Relaxed structures: NiTl2PbO6

One point defect at a time was put into NiTl2PbO6: O vacancy (site 1 of 3); O vacancy (site 2 of 3); Tl vacancy. The perfect cell has 30 atoms. Its lattice was held, and the atoms relaxed.

NiTl2PbO6 (C2), relaxed in r2SCAN:
{"group": "C2", "cell": {"a": 10.559, "b": 5.464, "c": 5.139, "beta": 115.56}, "sites": [["Ni", "2a", 0, 0.4775, 0], ["O", "4c", 0.0859, 0.247, 0.8587], ["O", "4c", 0.0899, 0.7126, 0.8858], ["O", "4c", 0.2093, 0.9167, 0.5638], ["Pb", "2b", 0, 0.9719, 0.5], ["Tl", "4c", 0.2474, 0.5052, 0.7898]]}

NiTl2PbO6 (C2), relaxed in PBEsol:
{"group": "C2", "cell": {"a": 10.562, "b": 5.439, "c": 5.146, "beta": 115.34}, "sites": [["Ni", "2a", 0, 0.4777, 0], ["O", "4c", 0.0859, 0.2489, 0.8618], ["O", "4c", 0.0895, 0.7119, 0.8887], ["O", "4c", 0.2114, 0.9162, 0.5701], ["Pb", "2b", 0, 0.9716, 0.5], ["Tl", "4c", 0.2479, 0.5046, 0.7888]]}

A neutral O vacancy (site 2 of 3) in NiTl2PbO6 (C2), 30-atom cell, spin-polarized, relaxed in r2SCAN:
29
Lattice="-2.6635 -2.7318 -4.876 2.5974 5.4636 -4.4346 7.8583 -2.7318 -3.9933" pbc="T T T"
O 5.428 1.395 -10.633
O 5.136 -1.669 -10.516
Tl 8.471 0.21 -9.985
O 2.11 1.959 -9.105
O 8.505 2.459 -8.913
Pb 5.057 0.014 -8.701
O 7.2 -0.398 -8.442
Tl 1.753 -0.026 -7.917
O 5.197 2.148 -7.73
O -0.198 1.205 -7.565
O 5.321 -4.019 -7.36
Tl 7.163 -2.542 -7.418
Tl 7.234 2.575 -7.216
O 5.32 -1.474 -6.869
Ni 4.041 -2.777 -6.722
Ni 3.842 2.482 -6.531
O 2.827 -1.45 -6.344
O 2.297 1.344 -6.261
O 2.64 3.902 -6.207
Tl 1.048 -2.617 -5.815
O 7.995 -1.412 -5.579
Tl 6.062 -0.293 -5.008
O 4.598 1.635 -4.958
O 0.832 -0.691 -4.559
Pb 2.766 0.151 -4.558
Pb 2.715 5.228 -4.465
O 4.377 -0.775 -3.658
O 2.569 1.333 -2.639
Ni 1.27 2.62 -2.153

A neutral Tl vacancy in NiTl2PbO6 (C2), 30-atom cell, spin-polarized, relaxed in r2SCAN:
29
Lattice="-2.6635 -2.7318 -4.876 2.5974 5.4636 -4.4346 7.8583 -2.7318 -3.9933" pbc="T T T"
O 5.19 -1.593 -10.755
O 5.224 1.309 -10.523
O 3.263 -0.444 -9.221
O 8.391 2.487 -8.977
Pb 5.335 -0.222 -8.882
O 1.893 2.242 -8.88
O 7.228 -0.65 -8.288
Tl 1.814 0.167 -7.743
O -0.241 1.069 -7.648
O 5.029 -3.961 -7.461
Tl 7.063 2.795 -7.398
Tl 6.999 -2.793 -7.314
O 5.181 1.441 -7.246
O 5.101 -1.541 -6.955
Ni 3.898 -2.864 -6.612
Ni 3.942 2.664 -6.625
O 2.665 -1.635 -6.162
O 2.708 3.894 -6.239
O 2.79 1.279 -6.11
Tl 0.745 -2.719 -5.905
O 7.936 -1.375 -5.62
Tl 5.993 0.003 -5.487
O 0.596 -0.594 -4.828
Pb 2.57 -0.049 -4.433
Pb 2.526 5.236 -4.444
O 4.59 -0.375 -3.958
O 2.591 1.35 -2.738
O 2.581 -1.508 -2.622
Ni 1.246 2.576 -2.331
